Relaxed structures: InN

In InN, one In atom in 16 was replaced by As, Se or Pd. All runs used one cell of 32 atoms, in which the atoms and the lattice relaxed.

InN (F-43m), relaxed in optPBE-vdW (VASP):
{"group": "F-43m", "cell": {"a": 5.066}, "sites": [["In", "4a", 0, 0, 0], ["N", "4c", 0.25, 0.25, 0.25]]}

InN (F-43m), relaxed in r2SCAN+D3(BJ)-ATM (our DFT code):
{"group": "F-43m", "cell": {"a": 4.988}, "sites": [["In", "4a", 0, 0, 0], ["N", "4c", 0.25, 0.25, 0.25]]}

InN (F-43m), relaxed in HSE12 (our DFT code):
{"group": "F-43m", "cell": {"a": 4.969}, "sites": [["In", "4a", 0, 0, 0], ["N", "4c", 0.25, 0.25, 0.25]]}

As substituting for In in InN (F-43m), 1 in 16, relaxed in r2SCAN (our DFT code):
{"group": "I-43m", "cell": {"a": 9.969}, "sites": [["As", "2a", 0, 0, 0], ["In", "6b", 0, 0, 0.5], ["In", "24g", 0.0025, 0.2484, 0.7516], ["N", "8c", 0.1085, 0.1085, 0.1085], ["N", "24g", 0.1243, 0.3732, 0.3732]]}

As substituting for In in InN (F-43m), 1 in 16, relaxed in PBEsol (our DFT code):
{"group": "I-43m", "cell": {"a": 9.944}, "sites": [["As", "2a", 0, 0, 0], ["In", "6b", 0, 0, 0.5], ["In", "24g", 0.0024, 0.2485, 0.7515], ["N", "8c", 0.1093, 0.1093, 0.1093], ["N", "24g", 0.1242, 0.3733, 0.3733]]}

As substituting for In in InN (F-43m), 1 in 16, relaxed in optPBE-vdW (VASP):
{"group": "I-43m", "cell": {"a": 10.111}, "sites": [["As", "2a", 0, 0, 0], ["In", "6b", 0, 0, 0.5], ["In", "24g", 0.0024, 0.2489, 0.7511], ["N", "8c", 0.1112, 0.1112, 0.1112], ["N", "24g", 0.1243, 0.3736, 0.3736]]}

Se substituting for In in InN (F-43m), 1 in 16, relaxed in r2SCAN (our DFT code):
{"group": "R3m", "cell": {"a": 14.038, "c": 8.839}, "sites": [["In", "9b", 0.0039, 0.502, 0.9989], ["In", "9b", 0.0815, 0.163, 0.6553], ["In", "9b", 0.1684, 0.0842, 0.3364], ["In", "18c", 0.0858, 0.417, 0.6656], ["N", "3a", 0, 0, 0.301], ["N", "9b", 0.0015, 0.5008, 0.2463], ["N", "9b", 0.0731, 0.1463, 0.9065], ["N", "9b", 0.1726, 0.0863, 0.5839], ["N", "18c", 0.0836, 0.4138, 0.9107], ["Se", "3a", 0, 0, 0.9819]]}

Se substituting for In in InN (F-43m), 1 in 16, relaxed in PBEsol (our DFT code):
{"group": "R3m", "cell": {"a": 14.009, "c": 8.797}, "sites": [["In", "9b", 0.0034, 0.5017, 0.9988], ["In", "9b", 0.0818, 0.1636, 0.6566], ["In", "9b", 0.1682, 0.0841, 0.3359], ["In", "18c", 0.0857, 0.4171, 0.6656], ["N", "3a", 0, 0, 0.2903], ["N", "9b", 0.0013, 0.5006, 0.2463], ["N", "9b", 0.0739, 0.1478, 0.9077], ["N", "9b", 0.1717, 0.0858, 0.5834], ["N", "18c", 0.0835, 0.414, 0.9112], ["Se", "3a", 0, 0, 0.9854]]}

Se substituting for In in InN (F-43m), 1 in 16, relaxed in optPBE-vdW (VASP):
{"group": "R3m", "cell": {"a": 14.248, "c": 8.937}, "sites": [["In", "9b", 0.0027, 0.5014, 0.0004], ["In", "9b", 0.0819, 0.1637, 0.6584], ["In", "9b", 0.1678, 0.0839, 0.3372], ["In", "18c", 0.0853, 0.4165, 0.668], ["N", "3a", 0, 0, 0.2892], ["N", "9b", 0.0013, 0.5006, 0.2483], ["N", "9b", 0.0748, 0.1496, 0.9096], ["N", "9b", 0.1711, 0.0856, 0.5847], ["N", "18c", 0.0836, 0.4143, 0.9137], ["Se", "3a", 0, 0, 0.986]]}

Se substituting for In in InN (F-43m), 1 in 16, relaxed in HSE06 (our DFT code):
{"group": "R3m", "cell": {"a": 13.993, "c": 8.82}, "sites": [["In", "9b", 0.0039, 0.502, 0.0005], ["In", "9b", 0.0815, 0.1629, 0.6569], ["In", "9b", 0.1681, 0.0841, 0.3386], ["In", "18c", 0.0859, 0.4171, 0.6677], ["N", "3a", 0, 0, 0.3037], ["N", "9b", 0.0015, 0.5007, 0.248], ["N", "9b", 0.0725, 0.1449, 0.9078], ["N", "9b", 0.1727, 0.0863, 0.586], ["N", "18c", 0.0836, 0.4136, 0.9126], ["Se", "3a", 0, 0, 0.9824]]}

Pd substituting for In in InN (F-43m), 1 in 16, spin-polarized, relaxed in r2SCAN (our DFT code):
{"group": "I-43m", "cell": {"a": 9.982}, "sites": [["In", "6b", 0, 0, 0.5], ["In", "24g", 0.0011, 0.2492, 0.7508], ["N", "8c", 0.1237, 0.1237, 0.1237], ["N", "24g", 0.1244, 0.3744, 0.3744], ["Pd", "2a", 0, 0, 0]]}

Pd substituting for In in InN (F-43m), 1 in 16, spin-polarized, relaxed in PBEsol (our DFT code) (doubtful):
{"group": "I-43m", "cell": {"a": 9.954}, "sites": [["In", "6b", 0, 0, 0.5], ["In", "24g", 0.0008, 0.249, 0.751], ["N", "8c", 0.1214, 0.1214, 0.1214], ["N", "24g", 0.1247, 0.3744, 0.3744], ["Pd", "2a", 0, 0, 0]]}

Pd substituting for In in InN (F-43m), 1 in 16, spin-polarized, relaxed in optPBE-vdW (VASP):
{"group": "I-43m", "cell": {"a": 10.117}, "sites": [["In", "6b", 0, 0, 0.5], ["In", "24g", 0.0011, 0.2491, 0.7509], ["N", "8c", 0.1233, 0.1233, 0.1233], ["N", "24g", 0.1245, 0.3745, 0.3745], ["Pd", "2a", 0, 0, 0]]}

Pd substituting for In in InN (F-43m), 1 in 16, spin-polarized, relaxed in r2SCAN+D3(BJ)-ATM (our DFT code):
{"group": "I-43m", "cell": {"a": 9.96}, "sites": [["In", "6b", 0, 0, 0.5], ["In", "24g", 0.0011, 0.2492, 0.7508], ["N", "8c", 0.1237, 0.1237, 0.1237], ["N", "24g", 0.1244, 0.3744, 0.3744], ["Pd", "2a", 0, 0, 0]]}

Pd substituting for In in InN (F-43m), 1 in 16, spin-polarized, relaxed in HSE06 (our DFT code):
{"group": "I-43m", "cell": {"a": 9.95}, "sites": [["In", "6b", 0, 0, 0.5], ["In", "24g", 0.001, 0.2492, 0.7508], ["N", "8c", 0.1245, 0.1245, 0.1245], ["N", "24g", 0.1243, 0.3745, 0.3745], ["Pd", "2a", 0, 0, 0]]}

Pd substituting for In in InN (F-43m), 1 in 16, spin-polarized, relaxed in HSE12 (our DFT code):
{"group": "I-43m", "cell": {"a": 9.925}, "sites": [["In", "6b", 0, 0, 0.5], ["In", "24g", 0.0011, 0.2492, 0.7508], ["N", "8c", 0.1245, 0.1245, 0.1245], ["N", "24g", 0.1243, 0.3745, 0.3745], ["Pd", "2a", 0, 0, 0]]}
